Relaxed structures: ZrV2

In ZrV2, every Zr atom was replaced by Hf or Ta. Each began in the structure of ZrV2, and the atoms and the lattice relaxed within its symmetry.

ZrV2 (I4/mmm), relaxed in r2SCAN (our DFT code):
{"group": "I4/mmm", "cell": {"a": 3.175, "c": 9.865}, "sites": [["V", "4e", 0, 0, 0.3072], ["Zr", "2a", 0, 0, 0]]}

ZrV2 (I4/mmm), relaxed in LDA (VASP):
{"group": "I4/mmm", "cell": {"a": 3.094, "c": 9.759}, "sites": [["V", "4e", 0, 0, 0.3088], ["Zr", "2a", 0, 0, 0]]}

ZrV2 (I4/mmm), relaxed in SCAN+rVV10 (VASP):
{"group": "I4/mmm", "cell": {"a": 3.158, "c": 9.858}, "sites": [["V", "4e", 0, 0, 0.3079], ["Zr", "2a", 0, 0, 0]]}

ZrV2 (I4/mmm), relaxed in r2SCAN+SOC (our DFT code):
{"group": "I4/mmm", "cell": {"a": 3.175, "c": 9.867}, "sites": [["V", "4e", 0, 0, 0.3073], ["Zr", "2a", 0, 0, 0]]}

ZrV2 (I4/mmm), relaxed in HSE06 (our DFT code):
{"group": "I4/mmm", "cell": {"a": 3.175, "c": 9.805}, "sites": [["V", "4e", 0, 0, 0.3055], ["Zr", "2a", 0, 0, 0]]}

HfV2 (I4/mmm), relaxed in r2SCAN (our DFT code):
{"group": "I4/mmm", "cell": {"a": 3.168, "c": 9.722}, "sites": [["Hf", "2a", 0, 0, 0], ["V", "4e", 0, 0, 0.308]]}

HfV2 (I4/mmm), relaxed in PBEsol (our DFT code):
{"group": "I4/mmm", "cell": {"a": 3.128, "c": 9.685}, "sites": [["Hf", "2a", 0, 0, 0], ["V", "4e", 0, 0, 0.3093]]}

HfV2 (I4/mmm), relaxed in LDA (VASP):
{"group": "I4/mmm", "cell": {"a": 3.09, "c": 9.607}, "sites": [["Hf", "2a", 0, 0, 0], ["V", "4e", 0, 0, 0.3098]]}

HfV2 (I4/mmm), relaxed in r2SCAN+SOC (our DFT code):
{"group": "I4/mmm", "cell": {"a": 3.168, "c": 9.701}, "sites": [["Hf", "2a", 0, 0, 0], ["V", "4e", 0, 0, 0.3084]]}

HfV2 (I4/mmm), relaxed in HSE06 (our DFT code):
{"group": "I4/mmm", "cell": {"a": 3.172, "c": 9.717}, "sites": [["Hf", "2a", 0, 0, 0], ["V", "4e", 0, 0, 0.3057]]}

TaV2 (I4/mmm), relaxed in r2SCAN (our DFT code):
{"group": "I4/mmm", "cell": {"a": 3.076, "c": 9.444}, "sites": [["Ta", "2a", 0, 0, 0], ["V", "4e", 0, 0, 0.3213]]}

TaV2 (I4/mmm), relaxed in PBEsol (our DFT code):
{"group": "I4/mmm", "cell": {"a": 3.055, "c": 9.354}, "sites": [["Ta", "2a", 0, 0, 0], ["V", "4e", 0, 0, 0.3221]]}

TaV2 (I4/mmm), relaxed in LDA (VASP):
{"group": "I4/mmm", "cell": {"a": 3.028, "c": 9.283}, "sites": [["Ta", "2a", 0, 0, 0], ["V", "4e", 0, 0, 0.3219]]}

TaV2 (I4/mmm), relaxed in SCAN+rVV10 (VASP):
{"group": "I4/mmm", "cell": {"a": 3.055, "c": 9.382}, "sites": [["Ta", "2a", 0, 0, 0], ["V", "4e", 0, 0, 0.3232]]}

TaV2 (I4/mmm), relaxed in r2SCAN+SOC (our DFT code):
{"group": "I4/mmm", "cell": {"a": 3.077, "c": 9.423}, "sites": [["Ta", "2a", 0, 0, 0], ["V", "4e", 0, 0, 0.3218]]}

TaV2 (I4/mmm), relaxed in HSE06 (our DFT code):
{"group": "I4/mmm", "cell": {"a": 3.066, "c": 9.435}, "sites": [["Ta", "2a", 0, 0, 0], ["V", "4e", 0, 0, 0.3187]]}

TaV2 (I4/mmm), held on the lattice of ZrV2, relaxed in r2SCAN (our DFT code):
{"group": "I4/mmm", "cell": {"a": 3.175, "c": 9.866}, "sites": [["Ta", "2a", 0, 0, 0], ["V", "4e", 0, 0, 0.3213]]}

TaV2 (I4/mmm), held on the lattice of ZrV2, relaxed in PBEsol (our DFT code):
{"group": "I4/mmm", "cell": {"a": 3.127, "c": 9.825}, "sites": [["Ta", "2a", 0, 0, 0], ["V", "4e", 0, 0, 0.3214]]}

TaV2 (I4/mmm), held on the lattice of ZrV2, relaxed in LDA (VASP):
{"group": "I4/mmm", "cell": {"a": 3.094, "c": 9.759}, "sites": [["Ta", "2a", 0, 0, 0], ["V", "4e", 0, 0, 0.3207]]}

TaV2 (I4/mmm), held on the lattice of ZrV2, relaxed in r2SCAN+SOC (our DFT code):
{"group": "I4/mmm", "cell": {"a": 3.175, "c": 9.866}, "sites": [["Ta", "2a", 0, 0, 0], ["V", "4e", 0, 0, 0.3216]]}

TaV2 (I4/mmm), held on the lattice of ZrV2, relaxed in HSE06 (our DFT code):
{"group": "I4/mmm", "cell": {"a": 3.175, "c": 9.807}, "sites": [["Ta", "2a", 0, 0, 0], ["V", "4e", 0, 0, 0.3178]]}
